Computed properties of C8H14O6Te2 (P-1)

C8H14O6Te2 was built from C8H14O6S2 (P-1) by replacing S by Te.

How was it computed?
HSE06+D3: hybrid DFT (VASP), gave the structure
r2SCAN+D3(BJ): meta-GGA DFT (our DFT code), relaxed for itself

Computing times, on virtual CPUs of a shared AMD EPYC server
Method | k-points | One run
HSE06+D3 (VASP) | 2×2×2 | not given
r2SCAN+D3(BJ) (our DFT code) | 4×4×3 | 79 s on 1 CPU
r2SCAN+D3(BJ)-ATM (our DFT code) | 4×4×3 | 39 s on 1 CPU
OFR2 (VASP) | 4×4×3 | not given
B3LYP+SOC (our DFT code) | 2×2×2 | 2.8 min on 2 CPUs
HSE06+BSE (VASP) | 5×4×3 | not given
One run is the wall time to compute the 30-atom cell from scratch, at fixed geometry with those k-points, plus any analysis of its bands, orbitals and charges, which differs between methods. Semilocal runs correct the energies, forces and stresses of HSE06+D3 (VASP) for a coarse k-mesh, and a single run's time leaves them out. The time of a method with +BSE in its name includes its semilocal bands and screening, but not the run whose gap it borrows.

An atom moved by 1.1 Å as the cell relaxed, so its bonds may not be those that it was built with. The cell's proportions changed by 56% as it relaxed. Spin-orbit coupling is left out of the properties listed below, though the crystal holds Te. The formation energy's elemental references include diamond-cubic C. HSE06+D3 (VASP): In tests on layered crystals, this functional mostly had a layer's own lattice within 1%, but put the layers 2 to 3% too far apart. The HSE06+D3 k-mesh is coarse, which can put its gap about 0.1 eV off.

Where are the atoms?
The crystal is triclinic, P-1 (No. 2), with a = 6.735 Å, b = 6.956 Å, c = 7.145 Å, α = 62.4°, β = 76.3°, γ = 85.0°. Its sites are H 2i (0.054, 0.294, 0.343), 2i (0.740, 0.384, 0.170), 2i (0.568, 0.343, 0.415), 2i (0.397, 0.265, 0.812), 2i (0.358, 0.658, 0.193), 2i (0.033, 0.757, 0.070), 2i (0.209, 0.938, 0.054); C 2i (0.584, 0.408, 0.241), 2i (0.049, 0.143, 0.685), 2i (0.521, 0.642, 0.140), 2i (0.046, 0.907, 0.083); O 2i (0.236, 0.110, 0.632), 2i (0.152, 0.349, 0.189), 2i (0.069, 0.777, 0.445); Te 2i (0.400, 0.197, 0.208).

What is known of its stability?
At 0 K, rVV10 in our DFT code finds no imaginary vibration at the zone centre.

What does the calculation predict?
Band gap (eV): HSE06+D3 gives 5.01, r2SCAN+D3(BJ) gives 3.85
Formation energy (eV/atom): r2SCAN+D3(BJ) gives −0.454
Volume per atom (Å³): HSE06+D3 gives 9.60, r2SCAN+D3(BJ) gives 9.37
Harmonic-mean electron mass (m_e): r2SCAN+D3(BJ) gives 1.764

In HSE06+D3 the gap is indirect; the valence edge is mainly O p. The machine-learned potential MACE-MPA-0+D3(BJ) has no result, as it relaxes the crystal to another structure. Excitons were added by the Bethe-Salpeter equation (HSE06+BSE, in VASP), on PBEsol bands moved rigidly to the gap of HSE06+D3. In tests, such excitons' binding energies lay up to 35% above those of published calculations. The ions are held still. In a polar crystal their screening weakens the real binding, at times severalfold if it is well under 1 eV. The equation's k-mesh and limited bands can put its refractive index 5% off, or 10% near the absorption edge. HSE06's gap is often 1 to 3 eV too narrow in a wide-gap crystal, and about 1 eV in a thin film, which puts the excitons too low by as much, and an index up to 15% too high. In HSE06+BSE, the lowest direct exciton's binding energy is 1.51 eV, the lowest bright exciton's energy is 3.68 eV and the mean refractive index at 589 nm is 1.90. The binding energy counts from the smallest direct gap, and that exciton is dark or weak.